Orthorhombic SrPbCuO2F2 from first principles

This crystal was built from Sr2CuO2F2 (I4/mmm) by replacing 50% of the Sr by Pb in an ordered pattern.

How was it computed?
We optimised the atoms and lattice with plane-wave r2SCAN in our DFT code, keeping the symmetry. We then ran the hybrid HSE06 (our DFT code) on the result. For comparison we relaxed it with PBEsol (our DFT code).

Computing times, on virtual CPUs of a shared Intel Xeon server
Method | k-points | One run
r2SCAN (our DFT code) | 6×5×6 | 2.3 min on 2 CPUs
r2SCAN (VASP) | 6×5×6 | not given
PBEsol (our DFT code) | 6×5×6 | 2.8 min on 1 CPU
r2SCAN (our DFT code, second run) | 6×5×6 | 83 s on 2 CPUs
v2-sregTM (VASP) | 6×5×6 | not given
HSE06 (our DFT code) | 6×5×6 | 2.4 min on 8 CPUs
PBEsol+DMFT (w2dynamics) | 6×6×6 | not given
One run is the wall time to compute the 14-atom cell from scratch, at fixed geometry with those k-points, plus any analysis of its bands, orbitals and charges, which differs between methods. DMFT's k-points and times are for primitive cells, which can have fewer atoms, and one run covers its bands and all the iterations of its loop.

HSE06 tends to make a metal's bands too wide and its moments too large, so a GGA is often nearer to measurement. The density of states is a broadened average over interpolated bands, and can be 20% or more from the value at the Fermi level itself.

What does the calculation predict?
Property | r2SCAN | HSE06 | PBEsol
Formation energy (eV/atom) | −2.230 | n/a | −2.054
Volume per atom (Å³) | 14.73 | n/a | 14.52
Density of states within 0.4 eV of E_F (states/eV per atom) | 0.15 | 0.09 | 0.24

It has no band gap in r2SCAN, and the states at the Fermi level are mainly Cu d and O p. It has none in HSE06 either. Dynamical mean-field theory (PBEsol+DMFT in w2dynamics; U = 9.4 eV and J = 0.98 eV on Cu d; a static U of 12 eV on F p and 8 eV on O p) describes the paramagnet at 600 K. Such results depend on U and J, and a gap is typically 0.6 eV off. The paramagnet is an insulator, whose states are 57% Cu d just below the gap and 82% just above. It has a gap of about 0.4 eV and unscreened d moments of up to 0.8 μB.

What is known of its stability?
At 0 K, the machine-learned potential SevenNet-l3i5 finds no imaginary vibration in a supercell of 56 atoms. Its r2SCAN energy of mixing from Sr2CuO2F2 and Pb2CuO2F2 in the I4/mmm structure is −6 meV/atom.

Where are the atoms?
The crystal is orthorhombic (Cmcm). Its primitive cell in extended XYZ format, in Å:
14
Lattice="3.9723 3.9723 0 -3.9629 3.9629 0 -1.9862 -1.9862 6.5522" pbc="T T T"
O 0.002 1.984 0
O 0.007 5.951 0
O 1.988 3.97 0
O -1.979 3.965 0
F 0.034 2.015 3.276
F -0.025 5.92 3.276
F 1.957 3.938 3.276
F -1.947 3.997 3.276
Cu 1.986 1.986 6.551
Cu 0.005 3.968 0.001
Sr 0.005 3.968 4.753
Sr 1.986 1.986 1.8
Pb 0 0 4.857
Pb -1.981 1.981 1.696